Cubic Ca4CdAg3 from first principles

Ca4CdAg3 was built from CaZn (Pm-3m) by replacing Zn by Li, then replacing Li by Ag, then replacing 25% of the Ag by Cd in an ordered pattern.

Method
The geometry is from r2SCAN (our DFT code, 500 eV cutoff) under symmetry constraints. Values from the hybrid HSE06 (our DFT code), PBEsol (our DFT code) and the machine-learned potential PET-OMat-S follow a separate relaxation.

Computing times, on virtual CPUs of a shared Intel Xeon server
Method | k-points | One run
r2SCAN (our DFT code) | 8×8×8 | 1.7 min on 1 CPU
r2SCAN (VASP) | 8×8×8 | not given
PBEsol (our DFT code) | 8×8×8 | 61 s on 1 CPU
MS-B86bl (VASP) | 8×8×8 | not given
r2SCAN+SOC (our DFT code) | 8×8×8 | 4.6 min on 2 CPUs
HISS (our DFT code) | 7×7×7 | 2.1 min on 12 CPUs
HSE06 (our DFT code) | 7×7×7 | 2.6 min on 12 CPUs
PET-OMat-S | n/a | under 1 s on 1 CPU
One run is the wall time to compute the 8-atom cell from scratch, at fixed geometry with those k-points, plus any analysis of its bands, orbitals and charges, which differs between methods.

HSE06 tends to make a metal's bands too wide and its moments too large, so a GGA is often nearer to measurement. The density of states is a broadened average over interpolated bands, and can be 20% or more from the value at the Fermi level itself.

Structure
The crystal is cubic, Im-3m (No. 229), with a = 7.439 Å. Its sites are Ca 8c (1/4, 1/4, 1/4); Cd 2a (0, 0, 0); Ag 6b (0, 0, 1/2).

Stability
At 0 K, PBEsol finds no imaginary vibration at the zone centre. Its r2SCAN energy of mixing from CaAg and CaCd in the Pm-3m structure is +15 meV/atom.

Properties
Method | Formation energy (eV/atom) | Volume per atom (Å³) | Bulk modulus (GPa) | Density of states within 0.4 eV of E_F (states/eV per atom)
r2SCAN | −0.286 | 25.73 | n/a | 0.68
HSE06 | −0.263 | 26.98 | 33 | 0.61
PBEsol | −0.290 | 24.79 | 40 | 0.70
PET-OMat-S | −0.315 | 26.62 | 34 | n/a

It has no band gap in r2SCAN. It has none in HISS or HSE06 either.